Relaxed structures: Hf2ZrNbO8

A uniaxial stress strained Hf2ZrNbO8 along [110]. Positive strain is tensile. The atoms and the rest of the lattice relaxed, so that the only stress is the imposed one.

Hf2ZrNbO8 (P-4m2), relaxed in r2SCAN (VASP):
{"group": "P-4m2", "cell": {"a": 3.568, "c": 10.302}, "sites": [["Hf", "2e", 0, 0, 0.2473], ["Nb", "1b", 0.5, 0.5, 0], ["O", "2g", 0, 0.5, 0.0955], ["O", "2g", 0, 0.5, 0.3458], ["O", "2g", 0, 0.5, 0.6012], ["O", "2g", 0, 0.5, 0.8514], ["Zr", "1c", 0.5, 0.5, 0.5]]}

Hf2ZrNbO8 (P-4m2), -1.5% uniaxial strain along [110], relaxed in r2SCAN (VASP):
{"group": "C222", "cell": {"a": 4.971, "b": 5.071, "c": 10.332}, "sites": [["Hf", "4i", 0, 0, 0.2473], ["Nb", "2b", 0, 0.5, 0], ["O", "4k", 0.25, 0.25, 0.0956], ["O", "4k", 0.25, 0.25, 0.346], ["O", "4k", 0.25, 0.25, 0.6013], ["O", "4k", 0.25, 0.25, 0.8515], ["Zr", "2c", 0, 0.5, 0.5]]}

Hf2ZrNbO8 (P-4m2), -1.5% uniaxial strain along [110], relaxed in PBE (VASP):
{"group": "C222", "cell": {"a": 5.003, "b": 5.104, "c": 10.432}, "sites": [["Hf", "4i", 0, 0, 0.2472], ["Nb", "2b", 0, 0.5, 0], ["O", "4k", 0.25, 0.25, 0.0942], ["O", "4k", 0.25, 0.25, 0.3449], ["O", "4k", 0.25, 0.25, 0.5998], ["O", "4k", 0.25, 0.25, 0.8508], ["Zr", "2c", 0, 0.5, 0.5]]}

Hf2ZrNbO8 (P-4m2), -0.75% uniaxial strain along [110], relaxed in r2SCAN (VASP):
{"group": "C222", "cell": {"a": 5.009, "b": 5.059, "c": 10.316}, "sites": [["Hf", "4i", 0, 0, 0.2473], ["Nb", "2b", 0, 0.5, 0], ["O", "4k", 0.25, 0.25, 0.0956], ["O", "4k", 0.25, 0.25, 0.3459], ["O", "4k", 0.25, 0.25, 0.6013], ["O", "4k", 0.25, 0.25, 0.8515], ["Zr", "2c", 0, 0.5, 0.5]]}

Hf2ZrNbO8 (P-4m2), -0.75% uniaxial strain along [110], relaxed in PBE (VASP):
{"group": "C222", "cell": {"a": 5.041, "b": 5.092, "c": 10.416}, "sites": [["Hf", "4i", 0, 0, 0.2472], ["Nb", "2b", 0, 0.5, 0], ["O", "4k", 0.25, 0.25, 0.0942], ["O", "4k", 0.25, 0.25, 0.3449], ["O", "4k", 0.25, 0.25, 0.5998], ["O", "4k", 0.25, 0.25, 0.8507], ["Zr", "2c", 0, 0.5, 0.5]]}

Hf2ZrNbO8 (P-4m2), +0.75% uniaxial strain along [110], relaxed in r2SCAN (VASP):
{"group": "C222", "cell": {"a": 5.035, "b": 5.084, "c": 10.292}, "sites": [["Hf", "4i", 0, 0, 0.2473], ["Nb", "2b", 0, 0.5, 0], ["O", "4k", 0.25, 0.25, 0.1487], ["O", "4k", 0.25, 0.25, 0.399], ["O", "4k", 0.25, 0.25, 0.6544], ["O", "4k", 0.25, 0.25, 0.9047], ["Zr", "2c", 0, 0.5, 0.5]]}

Hf2ZrNbO8 (P-4m2), +0.75% uniaxial strain along [110], relaxed in PBE (VASP):
{"group": "C222", "cell": {"a": 5.067, "b": 5.118, "c": 10.391}, "sites": [["Hf", "4i", 0, 0, 0.2472], ["Nb", "2b", 0, 0.5, 0], ["O", "4k", 0.25, 0.25, 0.1496], ["O", "4k", 0.25, 0.25, 0.4005], ["O", "4k", 0.25, 0.25, 0.6554], ["O", "4k", 0.25, 0.25, 0.9061], ["Zr", "2c", 0, 0.5, 0.5]]}

Hf2ZrNbO8 (P-4m2), +1.5% uniaxial strain along [110], relaxed in r2SCAN (VASP):
{"group": "C222", "cell": {"a": 5.023, "b": 5.122, "c": 10.283}, "sites": [["Hf", "4i", 0, 0, 0.2473], ["Nb", "2b", 0, 0.5, 0], ["O", "4k", 0.25, 0.25, 0.149], ["O", "4k", 0.25, 0.25, 0.3993], ["O", "4k", 0.25, 0.25, 0.6546], ["O", "4k", 0.25, 0.25, 0.905], ["Zr", "2c", 0, 0.5, 0.5]]}

Hf2ZrNbO8 (P-4m2), +1.5% uniaxial strain along [110], relaxed in PBE (VASP):
{"group": "C222", "cell": {"a": 5.056, "b": 5.156, "c": 10.382}, "sites": [["Hf", "4i", 0, 0, 0.2472], ["Nb", "2b", 0, 0.5, 0], ["O", "4k", 0.25, 0.25, 0.1498], ["O", "4k", 0.25, 0.25, 0.4008], ["O", "4k", 0.25, 0.25, 0.6557], ["O", "4k", 0.25, 0.25, 0.9063], ["Zr", "2c", 0, 0.5, 0.5]]}

Hf2ZrNbO8 (P-4m2), +1.5% uniaxial strain along [110], other dimensions held, relaxed in r2SCAN (VASP):
{"group": "C222", "cell": {"a": 5.046, "b": 5.122, "c": 10.302}, "sites": [["Hf", "4i", 0, 0, 0.2473], ["Nb", "2b", 0, 0.5, 0], ["O", "4k", 0.25, 0.25, 0.1496], ["O", "4k", 0.25, 0.25, 0.3999], ["O", "4k", 0.25, 0.25, 0.6552], ["O", "4k", 0.25, 0.25, 0.9055], ["Zr", "2c", 0, 0.5, 0.5]]}

Hf2ZrNbO8 (P-4m2), +1.5% uniaxial strain along [110], other dimensions held, relaxed in PBE (VASP):
{"group": "C222", "cell": {"a": 5.079, "b": 5.156, "c": 10.402}, "sites": [["Hf", "4i", 0, 0, 0.2472], ["Nb", "2b", 0, 0.5, 0], ["O", "4k", 0.25, 0.25, 0.1504], ["O", "4k", 0.25, 0.25, 0.4014], ["O", "4k", 0.25, 0.25, 0.6563], ["O", "4k", 0.25, 0.25, 0.9069], ["Zr", "2c", 0, 0.5, 0.5]]}
